Relaxed structures: Ba2ZnGa4Ge3

One point defect at a time was put into Ba2ZnGa4Ge3: Zn-on-Ga antisite (site 3 of 3); Ba vacancy. The perfect cell has 30 atoms. Its lattice was held, and the atoms relaxed.

A neutral Zn-on-Ga antisite (site 3 of 3) in Ba2ZnGa4Ge3 (P-4m2), 30-atom cell, relaxed in r2SCAN:
30
Lattice="-4.7048 4.7048 0 0 0 -10.2271 -4.7048 -9.4096 0" pbc="T T T"
Ge -2.281 -2.344 -10.225
Zn -4.694 0.003 -10.222
Zn -0.011 -0.003 -10.222
Ge -2.424 2.344 -10.225
Ga -7.061 -4.708 -8.989
Ga -7.053 0.003 -8.989
Ga -2.352 0 -8.977
Ba -4.724 -7.055 -7.721
Ba -4.685 -2.355 -7.721
Ba -4.705 2.352 -7.713
Ge -7.057 -4.699 -6.384
Ge -7.058 -0.005 -6.384
Ge -2.352 0 -6.383
Ga -4.705 -4.705 -5.114
Ga -7.057 -2.352 -5.116
Ga -2.334 -2.354 -5.119
Ga -4.703 0.011 -5.115
Ga -2.37 2.354 -5.119
Ga -4.706 4.693 -5.115
Ge -4.715 -7.059 -3.85
Ge -4.694 -2.35 -3.85
Ge -4.705 2.352 -3.819
Ba -7.056 -4.695 -2.508
Ba -7.059 -0.01 -2.508
Ba -2.352 0 -2.518
Zn -4.705 2.352 -1.258
Ga -4.74 -7.074 -1.233
Ga -4.669 -2.336 -1.233
Zn -4.705 -4.705 -0.006
Ge -7.057 -2.352 -0.001

A neutral Zn-on-Ga antisite (site 3 of 3) in Ba2ZnGa4Ge3 (P-4m2), 30-atom cell, relaxed in PBEsol:
30
Lattice="-4.6644 4.6644 0 0 0 -10.0936 -4.6644 -9.3288 0" pbc="T T T"
Zn -4.656 0.011 -10.093
Zn -0.008 -0.011 -10.093
Ga -6.999 -4.666 -8.874
Ga -6.994 0.002 -8.874
Ga -2.332 0 -8.864
Ba -4.684 -6.996 -7.618
Ba -4.645 -2.333 -7.618
Ba -4.664 2.332 -7.608
Ge -6.997 -4.659 -6.306
Ge -6.997 -0.005 -6.306
Ge -2.332 0 -6.304
Ga -4.664 -4.664 -5.048
Ga -6.997 -2.332 -5.047
Ga -2.315 -2.334 -5.049
Ga -4.663 0.012 -5.046
Ga -2.35 2.334 -5.049
Ga -4.666 4.653 -5.046
Ge -4.674 -7 -3.792
Ge -4.655 -2.329 -3.792
Ge -4.664 2.332 -3.757
Ba -6.994 -4.654 -2.479
Ba -6.999 -0.01 -2.479
Ba -2.332 0 -2.487
Ga -4.7 -7.015 -1.213
Ga -4.628 -2.314 -1.213
Zn -4.664 2.332 -1.239
Zn -4.664 -4.664 -0.006
Ge -6.997 -2.332 -0.005
Ge -2.26 -2.326 -0.001
Ge -2.405 2.326 -0.001

A neutral Ba vacancy in Ba2ZnGa4Ge3 (P-4m2), 30-atom cell, relaxed in r2SCAN:
29
Lattice="-4.7048 4.7048 0 0 0 -10.2271 -4.7048 -9.4096 0" pbc="T T T"
Zn -4.705 -4.705 -10.213
Ge -7.057 -2.352 -10.21
Ge -2.278 -2.33 -10.172
Zn -4.696 0.091 -10.164
Ge -2.427 2.33 -10.172
Zn -4.714 4.614 -10.164
Ga -7.094 -4.737 -8.958
Ga -7.02 0.033 -8.958
Ga -2.352 0 -8.941
Ba -4.718 -7.064 -7.7
Ba -4.692 -2.345 -7.7
Ge -7.072 -4.704 -6.391
Ge -7.043 0 -6.391
Ge -2.352 0 -6.418
Ga -2.271 -2.347 -5.2
Ga -4.695 0.074 -5.194
Ga -2.434 2.347 -5.2
Ga -4.715 4.631 -5.194
Ga -4.705 -4.705 -5.097
Ga -7.057 -2.352 -5.094
Ge -4.728 -7.075 -3.851
Ge -4.681 -2.335 -3.851
Ge -4.705 2.352 -3.829
Ba -7.065 -4.713 -2.515
Ba -7.049 0.008 -2.515
Ba -2.352 0 -2.542
Ga -4.705 2.352 -1.266
Ga -4.738 -7.075 -1.235
Ga -4.671 -2.334 -1.235

A neutral Ba vacancy in Ba2ZnGa4Ge3 (P-4m2), 30-atom cell, relaxed in PBEsol:
29
Lattice="-4.6644 4.6644 0 0 0 -10.0936 -4.6644 -9.3288 0" pbc="T T T"
Zn -4.664 -4.664 -10.083
Ge -6.997 -2.332 -10.082
Ge -2.269 -2.314 -10.041
Zn -4.657 0.074 -10.04
Ge -2.395 2.314 -10.041
Zn -4.672 4.59 -10.04
Ga -7.026 -4.686 -8.849
Ga -6.967 0.022 -8.849
Ga -2.332 0 -8.832
Ba -4.676 -7 -7.594
Ba -4.653 -2.328 -7.594
Ge -7.005 -4.657 -6.308
Ge -6.988 -0.007 -6.308
Ge -2.332 0 -6.332
Ga -2.26 -2.329 -5.124
Ga -4.657 0.065 -5.119
Ga -2.405 2.329 -5.124
Ga -4.672 4.599 -5.119
Ga -4.664 -4.664 -5.027
Ga -6.997 -2.332 -5.021
Ge -4.692 -7.019 -3.798
Ge -4.637 -2.31 -3.798
Ge -4.664 2.332 -3.772
Ba -7.005 -4.675 -2.488
Ba -6.988 0.011 -2.488
Ba -2.332 0 -2.513
Ga -4.698 -7.014 -1.219
Ga -4.631 -2.315 -1.219
Ga -4.664 2.332 -1.245
